Computed properties of Rb2SbNbO6 (Fm-3m)

Rb2SbNbO6 was derived from K2TaNbO6 (Fm-3m) by replacing K by Na, then replacing Na by Rb, then replacing Ta by Sb.

r2SCAN: meta-GGA DFT (VASP), gave the structure
G0W0@PBE: many-body GW (VASP), at the r2SCAN geometry
PBEsol: plane-wave DFT (VASP), relaxed for itself

Computing times, on virtual CPUs of a shared Intel Xeon server
Method | k-points | One run
r2SCAN (VASP) | 5×5×5 | not given
r2SCAN (GPAW) | 5×5×5 | 11 min on 8 CPUs
PBEsol (VASP) | 5×5×5 | not given
rSCAN (VASP) | 5×5×5 | not given
HSE06 (VASP) | 3×3×3 | not given
G0W0@PBE (VASP) | 2×2×2 | not given
One run is the wall time to compute the 10-atom cell from scratch, at fixed geometry with those k-points, plus any analysis of its bands, orbitals and charges, which differs between methods.

The G0W0@PBE gap is rough, as its k-mesh is coarse.

Band gap (eV): r2SCAN gives 2.48, G0W0@PBE gives 3.49, PBEsol gives 1.94
Formation energy (eV/atom): r2SCAN gives −2.225, PBEsol gives −2.089
Volume per atom (Å³): r2SCAN gives 13.07, PBEsol gives 13.01
Mean static permittivity: PBEsol gives 24.8
Bulk modulus (GPa): r2SCAN gives 180, PBEsol gives 174
Harmonic-mean electron mass (m_e): r2SCAN gives 0.335, PBEsol gives 0.338

In r2SCAN the gap is nearly direct; the valence edge is mainly O p; the conduction edge is mainly Nb d and Sb s. In GPAW, r2SCAN gives a band gap of 2.69 eV.

At 0 K, PBEsol finds no imaginary vibration at the zone centre.

data_Rb2SbNbO6
_symmetry_space_group_name_H-M 'Fm-3m'
_symmetry_Int_Tables_number 225
_cell_length_a 8.055
_cell_length_b 8.055
_cell_length_c 8.055
_cell_angle_alpha 90
_cell_angle_beta 90
_cell_angle_gamma 90
loop_
_atom_site_label
_atom_site_fract_x
_atom_site_fract_y
_atom_site_fract_z
O1 0 0 0.2496
Rb1 0.25 0.25 0.25
Nb1 0 0 0
Sb1 0 0 0.5

Nb has 6 O at 2.01 Å; Sb has 6 O at 2.02 Å.